Orthorhombic CsIn3Br4 from first principles

This crystal was derived from TlIn3Br4 (Cmmm) by replacing Tl by Cs.

Method
r2SCAN: meta-GGA DFT (our DFT code), gave the structure
HSE06: hybrid DFT (VASP), at the r2SCAN geometry
PBEsol: plane-wave DFT (our DFT code), relaxed for itself

Computing times, on virtual CPUs of a shared AMD EPYC server
Method | k-points | One run
r2SCAN (our DFT code) | 4×4×6 | 48 s on 1 CPU
PBEsol (our DFT code) | 4×4×6 | 28 s on 1 CPU
MN15-L (VASP) | 4×4×6 | not given
r2SCAN+SOC (our DFT code) | 4×4×6 | 45 s on 2 CPUs
HSE06 (VASP) | 2×2×3 | not given
DD-RSH-CAM (our DFT code) | 2×2×3 | 51 s on 1 CPU
One run is the wall time to compute the 8-atom cell from scratch, at fixed geometry with those k-points, plus any analysis of its bands, orbitals and charges, which differs between methods. One run of DD-RSH-CAM (our DFT code) leaves out the run for its permittivity.

A machine-learned potential finds that this structure, once disturbed, distorts and gains at least 6 meV per atom. The formation energy's elemental references include the Br2 molecule.

Structure
The crystal is orthorhombic (Cmmm). Its primitive cell in extended XYZ format, in Å:
8
Lattice="4.8089 -6.8085 0 4.8089 6.8085 0 0 0 4.8245" pbc="T T T"
Br 2.567 0 2.412
Br 7.051 0 2.412
Br 4.809 -3.298 0
Br 4.809 3.298 0
In 4.809 0 0
In 2.404 3.404 2.412
In 2.404 -3.404 2.412
Cs 0 0 0

Cs has 6 Br at 3.51 to 3.52 Å; In has 6 Br at 3.29 to 3.41 Å.

Stability
At 0 K, r2SCAN finds it unstable, with imaginary vibration at the zone centre (down to 54i cm⁻¹).

Properties
Property | Method and value
Band gap (eV) | r2SCAN gives 2.09, HSE06 gives 2.49, PBEsol gives 1.54
Formation energy (eV/atom) | r2SCAN gives −1.111, PBEsol gives −0.966
Volume per atom (Å³) | r2SCAN gives 39.49, PBEsol gives 37.25
Bulk modulus (GPa) | PBEsol gives 19
Long-wavelength refractive index | r2SCAN gives 2.10, PBEsol gives 2.26
Shear modulus (GPa) | PBEsol gives 6

In r2SCAN the valence edge is mainly Br p and In s; the conduction edge is mainly In p.